Relaxed structures: Fe2Co3Ag3

A uniaxial stress strained Fe2Co3Ag3 along [100]. Positive strain is tensile. The atoms and the rest of the lattice relaxed, so that the only stress is the imposed one.

Fe2Co3Ag3 (P4mm), -1.2% uniaxial strain along [100], spin-polarized, relaxed in PBE (VASP):
{"group": "Pmm2", "cell": {"a": 3.858, "b": 3.91, "c": 7.359}, "sites": [["Ag", "1b", 0, 0.5, 0.2336], ["Ag", "1c", 0.5, 0, 0.2354], ["Ag", "1d", 0.5, 0.5, 0.5146], ["Co", "1b", 0, 0.5, 0.7661], ["Co", "1c", 0.5, 0, 0.7655], ["Co", "1d", 0.5, 0.5, 0.9635], ["Fe", "1a", 0, 0, 0.5611], ["Fe", "1a", 0, 0, 0.9602]]}

Fe2Co3Ag3 (P4mm), +1.2% uniaxial strain along [100], spin-polarized, relaxed in PBE (VASP):
{"group": "Pmm2", "cell": {"a": 3.904, "b": 3.952, "c": 7.23}, "sites": [["Ag", "1b", 0, 0.5, 0.7664], ["Ag", "1c", 0.5, 0, 0.7649], ["Ag", "1d", 0.5, 0.5, 0.4846], ["Co", "1b", 0, 0.5, 0.2328], ["Co", "1c", 0.5, 0, 0.2334], ["Co", "1d", 0.5, 0.5, 0.0373], ["Fe", "1a", 0, 0, 0.0408], ["Fe", "1a", 0, 0, 0.4399]]}

Fe2Co3Ag3 (P4mm), +2.4% uniaxial strain along [100], spin-polarized, relaxed in PBE (VASP):
{"group": "Pmm2", "cell": {"a": 3.911, "b": 3.999, "c": 7.15}, "sites": [["Ag", "1b", 0, 0.5, 0.7671], ["Ag", "1c", 0.5, 0, 0.7644], ["Ag", "1d", 0.5, 0.5, 0.4842], ["Co", "1b", 0, 0.5, 0.2318], ["Co", "1c", 0.5, 0, 0.233], ["Co", "1d", 0.5, 0.5, 0.0378], ["Fe", "1a", 0, 0, 0.0412], ["Fe", "1a", 0, 0, 0.4406]]}

Fe2Co3Ag3 (P4mm), +2.4% uniaxial strain along [100], other dimensions held, spin-polarized, relaxed in PBE (VASP):
{"group": "Pmm2", "cell": {"a": 3.905, "b": 3.999, "c": 7.296}, "sites": [["Ag", "1b", 0, 0.5, 0.7681], ["Ag", "1c", 0.5, 0, 0.7649], ["Ag", "1d", 0.5, 0.5, 0.485], ["Co", "1b", 0, 0.5, 0.2323], ["Co", "1c", 0.5, 0, 0.2334], ["Co", "1d", 0.5, 0.5, 0.0385], ["Fe", "1a", 0, 0, 0.0416], ["Fe", "1a", 0, 0, 0.4362]]}
